Relaxed structures: GeSi7

In GeSi7, every Ge atom was replaced by C or Sn. Each began in the structure of GeSi7, and the atoms and the lattice relaxed within its symmetry.

GeSi7 (I-42m), relaxed in LDA (VASP):
{"group": "I-42m", "cell": {"a": 5.435, "c": 10.87}, "sites": [["Ge", "2a", 0, 0, 0], ["Si", "2b", 0, 0, 0.5], ["Si", "4d", 0, 0.5, 0.25], ["Si", "8i", 0.2468, 0.2468, 0.3738]]}

SnSi7 (I-42m), held on the lattice of GeSi7, relaxed in LDA (VASP):
{"group": "I-42m", "cell": {"a": 5.435, "c": 10.87}, "sites": [["Si", "2b", 0, 0, 0.5], ["Si", "4d", 0, 0.5, 0.25], ["Si", "8i", 0.2331, 0.2331, 0.3687], ["Sn", "2a", 0, 0, 0]]}
